Relaxed structures: Zn4S2SeTe

The S and Te atoms of Zn4S2SeTe were arranged in different patterns on the sites that they share. All patterns used one cell of 16 atoms with 6 of these sites, and the atoms and the lattice relaxed.

Zn4S2SeTe (P3m1), P3m1 order with 20% unlike pairs, relaxed in PBEsol (Quantum ESPRESSO):
{"group": "P3m1", "cell": {"a": 3.957, "c": 13.008}, "sites": [["S", "1a", 0, 0, 0.1751], ["S", "1b", "1/3", "2/3", 0.9431], ["Se", "1a", 0, 0, 0.7001], ["Te", "1b", "1/3", "2/3", 0.4293], ["Zn", "1a", 0, 0, 0.5145], ["Zn", "1a", 0, 0, 0.9959], ["Zn", "1b", "1/3", "2/3", 0.2274], ["Zn", "1b", "1/3", "2/3", 0.7645]]}

Zn4S2SeTe (P3m1), P3m1 order with 40% unlike pairs, relaxed in PBEsol (Quantum ESPRESSO):
{"group": "P3m1", "cell": {"a": 3.955, "c": 13.015}, "sites": [["S", "1b", "1/3", "2/3", 0.4468], ["S", "1b", "1/3", "2/3", 0.93], ["Se", "1a", 0, 0, 0.6867], ["Te", "1a", 0, 0, 0.1841], ["Zn", "1a", 0, 0, 0.4986], ["Zn", "1a", 0, 0, 0.9824], ["Zn", "1b", "1/3", "2/3", 0.2699], ["Zn", "1b", "1/3", "2/3", 0.7514]]}

Zn4S2SeTe (P3m1), P3m1 order with 30% unlike pairs, relaxed in PBEsol (Quantum ESPRESSO):
{"group": "P3m1", "cell": {"a": 3.956, "c": 26.022}, "sites": [["S", "1a", 0, 0, 0.1041], ["S", "1b", "1/3", "2/3", 0.2201], ["S", "1b", "1/3", "2/3", 0.4618], ["S", "1b", "1/3", "2/3", 0.7201], ["Se", "1a", 0, 0, 0.3402], ["Se", "1a", 0, 0, 0.8401], ["Te", "1a", 0, 0, 0.5887], ["Te", "1b", "1/3", "2/3", 0.9727], ["Zn", "1a", 0, 0, 0.0157], ["Zn", "1a", 0, 0, 0.2462], ["Zn", "1a", 0, 0, 0.4878], ["Zn", "1a", 0, 0, 0.746], ["Zn", "1b", "1/3", "2/3", 0.1305], ["Zn", "1b", "1/3", "2/3", 0.3725], ["Zn", "1b", "1/3", "2/3", 0.6315], ["Zn", "1b", "1/3", "2/3", 0.8722]]}

Zn4S2SeTe (P3m1), P3m1 order with 10% unlike pairs, relaxed in PBEsol (Quantum ESPRESSO):
{"group": "P3m1", "cell": {"a": 3.957, "c": 26.003}, "sites": [["S", "1a", 0, 0, 0.0974], ["S", "1b", "1/3", "2/3", 0.2135], ["S", "1b", "1/3", "2/3", 0.4553], ["S", "1b", "1/3", "2/3", 0.9814], ["Se", "1a", 0, 0, 0.3336], ["Se", "1a", 0, 0, 0.8598], ["Te", "1a", 0, 0, 0.5824], ["Te", "1b", "1/3", "2/3", 0.7244], ["Zn", "1a", 0, 0, 0.0078], ["Zn", "1a", 0, 0, 0.2395], ["Zn", "1a", 0, 0, 0.4813], ["Zn", "1a", 0, 0, 0.7668], ["Zn", "1b", "1/3", "2/3", 0.1239], ["Zn", "1b", "1/3", "2/3", 0.3659], ["Zn", "1b", "1/3", "2/3", 0.6248], ["Zn", "1b", "1/3", "2/3", 0.8921]]}
